Triclinic MgBi4O8 from first principles

The starting structure is Materials Project mp-2226761.

We optimised the atoms and lattice with plane-wave r2SCAN in our DFT code, keeping the symmetry. For comparison we relaxed it with PBEsol (our DFT code), the machine-learned potential MACE-MPA-0 and the hybrid HSE06 (our DFT code).

Computing times, on virtual CPUs of a shared AMD EPYC server
Method | k-points | One run
r2SCAN (our DFT code) | 5×5×5 | 2 min on 1 CPU
r2SCAN (VASP) | 5×5×5 | not given
PBEsol (our DFT code) | 5×5×5 | 73 s on 1 CPU
HLE17 (VASP) | 5×5×5 | not given
r2SCAN+D3(BJ)-ATM (our DFT code) | 5×5×5 | 69 s on 1 CPU
CAM-B3LYP (VASP) | 3×3×3 | not given
HSE06 (our DFT code) | 2×2×2 | 46 s on 1 CPU
HSE06 (VASP) | 2×2×2 | not given
MACE-MPA-0 | n/a | under 1 s on 1 CPU
One run is the wall time to compute the 13-atom cell from scratch, at fixed geometry with those k-points, plus any analysis of its bands, orbitals and charges, which differs between methods. Semilocal runs correct the energies, forces and stresses of HSE06 (our DFT code) and HSE06 (VASP) for a coarse k-mesh, and a single run's time leaves them out.

The crystal is triclinic (P-1). Its primitive cell in POSCAR format:
MgBi4O8
1.0
6.2622 0.0161 0.0302
-1.5908 6.0642 -0.0426
-2.4157 -2.9336 5.2157
O Mg Bi
8 1 4
Direct
0.0049 0.6643 0.7685
0.9951 0.3357 0.2315
0.0466 0.8475 0.2529
0.9534 0.1525 0.7471
0.3984 0.638 0.1327
0.6016 0.362 0.8673
0.4153 0.1888 0.235
0.5847 0.8112 0.765
0 0.5 0
0 0 0
0.5 0 0.5
0.2979 0.4945 0.7213
0.7021 0.5055 0.2787

Mg has 6 O at 2.08 to 2.12 Å; Bi has 6 O at 2.13 to 2.73 Å.

Property | r2SCAN | PBEsol | MACE-MPA-0 | HSE06
Formation energy (eV/atom) | −1.380 | −1.339 | −1.471 | −1.198
Bulk modulus (GPa) | n/a | 87 | 77 | n/a
Shear modulus (GPa) | n/a | 42 | 35 | n/a

At 0 K, PBEsol finds no imaginary vibration at the zone centre.